Relaxed structures: NbNi2Al5

Films of NbNi2Al5 with (100) faces were cut to different thicknesses. Each has the bulk's composition, and bare surfaces. Indices refer to the conventional cell of the ordered crystal (I4/mmm). On the tetragonal axes of the simpler crystal in which Al and Nb aren't told apart, (100) is of the type {110}. The in-plane lattice was held at the bulk's, and all atoms relaxed.

The (100) surface of NbNi2Al5 (I4/mmm), 3.9 Å film, relaxed in r2SCAN:
16
Lattice="14.1753 0 0 0 3.9461 0 0 0 14.9696" pbc="T T F"
Al 2.153 0 6.427
Al 12.022 0 6.427
Al 5.051 0 6.546
Al 9.124 0 6.546
Al 0 1.973 6.512
Ni 3.693 1.973 6.538
Ni 10.482 1.973 6.538
Nb 7.088 1.973 6.772
Nb 0 0 8.197
Ni 3.395 0 8.432
Ni 10.781 0 8.432
Al 2.037 1.973 8.423
Al 12.139 1.973 8.423
Al 7.088 0 8.457
Al 4.935 1.973 8.542
Al 9.241 1.973 8.542

The (100) surface of NbNi2Al5 (I4/mmm), 3.9 Å film, relaxed in PBEsol:
16
Lattice="14.1668 0 0 0 3.939 0 0 0 14.9696" pbc="T T F"
Al 2.173 0 6.389
Al 11.994 0 6.389
Al 0 1.97 6.452
Al 5.07 0 6.552
Al 9.097 0 6.552
Ni 3.713 1.97 6.553
Ni 10.454 1.97 6.553
Nb 7.083 1.97 6.838
Nb 0 0 8.132
Ni 3.371 0 8.417
Ni 10.796 0 8.417
Al 2.013 1.97 8.418
Al 12.154 1.97 8.418
Al 7.083 0 8.518
Al 4.911 1.97 8.581
Al 9.256 1.97 8.581

The (100) surface of NbNi2Al5 (I4/mmm), 5.9 Å film, relaxed in r2SCAN:
24
Lattice="14.1753 0 0 0 3.9461 0 0 0 16.9391" pbc="T T F"
Al 5.066 0 6.386
Al 9.11 0 6.386
Al 2.145 0 6.467
Al 12.03 0 6.467
Al 0 1.973 6.549
Ni 3.669 1.973 6.604
Nb 7.088 1.973 6.625
Ni 10.506 1.973 6.604
Nb 0 0 8.47
Ni 3.447 0 8.47
Al 7.088 0 8.47
Ni 10.729 0 8.47
Al 2.06 1.973 8.47
Al 5.055 1.973 8.47
Al 9.12 1.973 8.47
Al 12.115 1.973 8.47
Ni 3.669 1.973 10.335
Nb 7.088 1.973 10.314
Ni 10.506 1.973 10.335
Al 0 1.973 10.39
Al 2.145 0 10.472
Al 12.03 0 10.472
Al 5.066 0 10.553
Al 9.11 0 10.553

The (100) surface of NbNi2Al5 (I4/mmm), 5.9 Å film, relaxed in PBEsol:
24
Lattice="14.1668 0 0 0 3.939 0 0 0 16.9391" pbc="T T F"
Al 5.077 0 6.371
Al 9.09 0 6.371
Al 2.151 0 6.466
Al 12.015 0 6.466
Al 0 1.97 6.558
Ni 3.678 1.97 6.605
Nb 7.083 1.97 6.64
Ni 10.488 1.97 6.605
Nb 0 0 8.47
Ni 3.455 0 8.47
Al 7.083 0 8.47
Ni 10.711 0 8.47
Al 2.064 1.97 8.47
Al 5.057 1.97 8.47
Al 9.11 1.97 8.47
Al 12.103 1.97 8.47
Ni 3.678 1.97 10.334
Nb 7.083 1.97 10.299
Ni 10.488 1.97 10.334
Al 0 1.97 10.381
Al 2.151 0 10.473
Al 12.015 0 10.473
Al 5.077 0 10.568
Al 9.09 0 10.568

The (100) surface of NbNi2Al5 (I4/mmm), 7.9 Å film, relaxed in r2SCAN:
32
Lattice="14.1753 0 0 0 3.9461 0 0 0 18.9087" pbc="T T F"
Al 5.04 0 6.413
Al 9.136 0 6.413
Al 2.109 0 6.454
Al 12.066 0 6.454
Al 0 1.973 6.519
Ni 3.632 1.973 6.597
Nb 7.088 1.973 6.638
Ni 10.543 1.973 6.597
Al 7.088 0 8.435
Al 2.044 1.973 8.438
Al 5.035 1.973 8.445
Al 9.14 1.973 8.445
Al 12.131 1.973 8.438
Nb 0 0 8.485
Ni 3.409 0 8.502
Ni 10.767 0 8.502
Ni 3.679 1.973 10.406
Nb 7.088 1.973 10.424
Ni 10.496 1.973 10.406
Al 2.052 0 10.463
Al 5.043 0 10.47
Al 9.132 0 10.47
Al 12.123 0 10.463
Al 0 1.973 10.473
Nb 0 0 12.27
Ni 3.455 0 12.312
Ni 10.72 0 12.312
Al 7.088 0 12.39
Al 2.048 1.973 12.496
Al 4.978 1.973 12.454
Al 9.197 1.973 12.454
Al 12.127 1.973 12.496

The (100) surface of NbNi2Al5 (I4/mmm), 7.9 Å film, relaxed in PBEsol:
32
Lattice="14.1668 0 0 0 3.939 0 0 0 18.9087" pbc="T T F"
Al 2.117 0 6.445
Al 5.055 0 6.41
Al 9.112 0 6.41
Al 12.05 0 6.445
Al 0 1.97 6.511
Ni 3.644 1.97 6.601
Ni 10.522 1.97 6.601
Nb 7.083 1.97 6.665
Al 2.043 1.97 8.433
Al 12.124 1.97 8.433
Nb 0 0 8.476
Ni 3.412 0 8.499
Al 7.083 0 8.455
Ni 10.755 0 8.499
Al 5.035 1.97 8.458
Al 9.131 1.97 8.458
Ni 3.671 1.97 10.41
Nb 7.083 1.97 10.432
Ni 10.496 1.97 10.41
Al 2.048 0 10.451
Al 5.04 0 10.476
Al 9.127 0 10.476
Al 12.119 0 10.451
Al 0 1.97 10.454
Nb 0 0 12.244
Ni 3.439 0 12.308
Ni 10.728 0 12.308
Al 7.083 0 12.398
Al 2.028 1.97 12.499
Al 4.966 1.97 12.464
Al 9.2 1.97 12.464
Al 12.139 1.97 12.499

The (100) surface of NbNi2Al5 (I4/mmm), 9.8 Å film, relaxed in r2SCAN:
40
Lattice="14.1753 0 0 0 3.9461 0 0 0 20.8782" pbc="T T F"
Al 2.111 0 6.442
Al 5.051 0 6.391
Al 9.124 0 6.391
Al 12.065 0 6.442
Al 0 1.973 6.499
Ni 3.643 1.973 6.588
Nb 7.088 1.973 6.63
Ni 10.533 1.973 6.588
Al 7.088 0 8.437
Al 2.054 1.973 8.437
Al 5.042 1.973 8.444
Al 9.133 1.973 8.444
Al 12.121 1.973 8.437
Nb 0 0 8.502
Ni 3.426 0 8.478
Ni 10.749 0 8.478
Al 2.082 0 10.439
Al 5.03 0 10.439
Al 9.145 0 10.439
Al 12.094 0 10.439
Al 0 1.973 10.439
Ni 3.689 1.973 10.439
Nb 7.088 1.973 10.439
Ni 10.486 1.973 10.439
Nb 0 0 12.376
Ni 3.426 0 12.4
Al 7.088 0 12.441
Ni 10.749 0 12.4
Al 2.054 1.973 12.441
Al 5.042 1.973 12.434
Al 9.133 1.973 12.434
Al 12.121 1.973 12.441
Nb 7.088 1.973 14.249
Ni 3.643 1.973 14.29
Ni 10.533 1.973 14.29
Al 2.111 0 14.437
Al 12.065 0 14.437
Al 0 1.973 14.379
Al 5.051 0 14.487
Al 9.124 0 14.487

The (100) surface of NbNi2Al5 (I4/mmm), 9.8 Å film, relaxed in PBEsol:
40
Lattice="14.1668 0 0 0 3.939 0 0 0 20.8782" pbc="T T F"
Al 2.115 0 6.439
Al 5.062 0 6.383
Al 9.105 0 6.383
Al 12.052 0 6.439
Al 0 1.97 6.501
Ni 3.647 1.97 6.594
Ni 10.519 1.97 6.594
Nb 7.083 1.97 6.652
Al 7.083 0 8.447
Al 2.05 1.97 8.439
Al 12.117 1.97 8.439
Nb 0 0 8.506
Ni 3.427 0 8.481
Ni 10.739 0 8.481
Al 5.041 1.97 8.451
Al 9.126 1.97 8.451
Al 2.077 0 10.439
Al 5.028 0 10.439
Al 9.139 0 10.439
Al 12.09 0 10.439
Al 0 1.97 10.439
Ni 3.683 1.97 10.439
Nb 7.083 1.97 10.439
Ni 10.484 1.97 10.439
Nb 0 0 12.372
Ni 3.427 0 12.397
Al 7.083 0 12.431
Ni 10.739 0 12.397
Al 2.05 1.97 12.439
Al 5.041 1.97 12.427
Al 9.126 1.97 12.427
Al 12.117 1.97 12.439
Nb 7.083 1.97 14.226
Ni 3.647 1.97 14.284
Ni 10.519 1.97 14.284
Al 2.115 0 14.44
Al 12.052 0 14.44
Al 0 1.97 14.377
Al 5.062 0 14.496
Al 9.105 0 14.496
